Relaxed structures: Ba2SrV2O8

In Ba2SrV2O8, every V atom was replaced by As or Nb. Each began in the structure of Ba2SrV2O8, and the atoms and the lattice relaxed within its symmetry.

Ba2SrV2O8 (R-3m), relaxed in vdW-DF3-opt2 (Quantum ESPRESSO):
{"group": "R-3m", "cell": {"a": 5.724, "c": 21.073}, "sites": [["Ba", "6c", 0, 0, 0.2033], ["O", "6c", 0, 0, 0.3236], ["O", "18h", 0.0051, 0.5026, 0.2358], ["Sr", "3a", 0, 0, 0], ["V", "6c", 0, 0, 0.4038]]}

Ba2SrAs2O8 (R-3m), relaxed in PBEsol (our DFT code) (doubtful: two programs disagree under PBEsol):
{"group": "R-3m", "cell": {"a": 5.692, "c": 20.871}, "sites": [["As", "6c", 0, 0, 0.4038], ["Ba", "6c", 0, 0, 0.2044], ["O", "6c", 0, 0, 0.3231], ["O", "18h", 0.0063, 0.5032, 0.2357], ["Sr", "3a", 0, 0, 0]]}

Ba2SrAs2O8 (R-3m), relaxed in vdW-DF3-opt2 (Quantum ESPRESSO):
{"group": "R-3m", "cell": {"a": 5.715, "c": 21.051}, "sites": [["As", "6c", 0, 0, 0.4039], ["Ba", "6c", 0, 0, 0.2045], ["O", "6c", 0, 0, 0.3237], ["O", "18h", 0.0066, 0.5033, 0.2358], ["Sr", "3a", 0, 0, 0]]}

Ba2SrNb2O8 (R-3m), unstable to distortion according to a learned potential, relaxed in vdW-DF3-opt2 (Quantum ESPRESSO):
{"group": "R-3m", "cell": {"a": 6.001, "c": 21.112}, "sites": [["Ba", "6c", 0, 0, 0.1974], ["Nb", "6c", 0, 0, 0.4025], ["O", "6c", 0, 0, 0.316], ["O", "18h", 0.0054, 0.5027, 0.7643], ["Sr", "3a", 0, 0, 0]]}

Ba2SrNb2O8 (R-3m), held on the lattice of Ba2SrV2O8, relaxed in r2SCAN (our DFT code):
{"group": "R-3m", "cell": {"a": 5.741, "c": 21.054}, "sites": [["Ba", "6c", 0, 0, 0.1983], ["Nb", "6c", 0, 0, 0.4016], ["O", "6c", 0, 0, 0.315], ["O", "18h", 0.0125, 0.5062, 0.7649], ["Sr", "3a", 0, 0, 0]]}

Ba2SrNb2O8 (R-3m), held on the lattice of Ba2SrV2O8, relaxed in PBEsol (our DFT code):
{"group": "R-3m", "cell": {"a": 5.693, "c": 20.89}, "sites": [["Ba", "6c", 0, 0, 0.1982], ["Nb", "6c", 0, 0, 0.4018], ["O", "6c", 0, 0, 0.3146], ["O", "18h", 0.015, 0.5075, 0.7653], ["Sr", "3a", 0, 0, 0]]}

Ba2SrNb2O8 (R-3m), held on the lattice of Ba2SrV2O8, relaxed in vdW-DF3-opt2 (Quantum ESPRESSO):
{"group": "R-3m", "cell": {"a": 5.724, "c": 21.077}, "sites": [["Ba", "6c", 0, 0, 0.1986], ["Nb", "6c", 0, 0, 0.4018], ["O", "6c", 0, 0, 0.3151], ["O", "18h", 0.0144, 0.5072, 0.7652], ["Sr", "3a", 0, 0, 0]]}
